Computed properties of Sc3InAl2N6 (P-3m1)

The starting structure is that of ScN (Fm-3m), with 1/6 of the Sc replaced by In and 1/3 of the Sc replaced by Al in one ordered arrangement.

Method
Structure relaxed by r2SCAN in the program VASP. Also run on that structure: the hybrid HSE06 (VASP).

Computing times, on virtual CPUs of a shared Intel Xeon server
Method | k-points | One run
r2SCAN (VASP) | 10×10×2 | 4 min on 1 CPU
LAK (VASP) | 10×10×2 | 11 min on 1 CPU
SCAN0 (VASP) | 6×6×1 | 18 min on 4 CPUs
HSE06 (VASP) | 6×6×1 | 14 min on 4 CPUs
One run is the wall time to compute the 12-atom cell from scratch, at fixed geometry with those k-points, plus any analysis of its bands, orbitals and charges, which differs between methods.

The thermal expansion is from quasi-harmonic theory to first order, for the perfect crystal. Against 74 measured crystals, r2SCAN's mean coefficient was typically 10% off, and one time in ten 30% or more. PBEsol's was no worse, at 9% and 21%. The phonons were computed in supercells, with k-meshes of their own. The learned potential's expansion is only a rough guide: typically 10% off PBEsol's, and at times a third or more.

Structure
The crystal is trigonal (P-3m1). Its primitive cell in POSCAR format:
Sc3InAl2N6
1.0
3.1169 0 0
-1.5585 2.6994 0
0 0 15.1226
N Al Sc In
6 2 3 1
Direct
0.3333 0.6667 0.9076
0 0 0.7357
0.6667 0.3333 0.5871
0.3333 0.6667 0.4129
0 0 0.2643
0.6667 0.3333 0.0924
0.3333 0.6667 0.6614
0.6667 0.3333 0.3386
0.6667 0.3333 0.8229
0 0 0.5
0.3333 0.6667 0.1771
0 0 0

Stability
At 0 K, r2SCAN finds no imaginary vibration at the zone centre.

Properties
Property | r2SCAN | HSE06
Band gap (eV) | 1.55 | 2.30
Formation energy (eV/atom) | −1.489 | n/a
Volume per atom (Å³) | 10.60 | n/a
Mean linear thermal expansion coefficient at 300 K (10⁻⁶/K) | 8.50 | n/a

In r2SCAN the gap is indirect; the valence edge is mainly N p; the conduction edge is mainly Sc d. SCAN0 typically makes a semiconductor's gap 0.7 eV too wide. The hybrid SCAN0 in the program VASP disagrees on the band gap, giving 3.31 eV.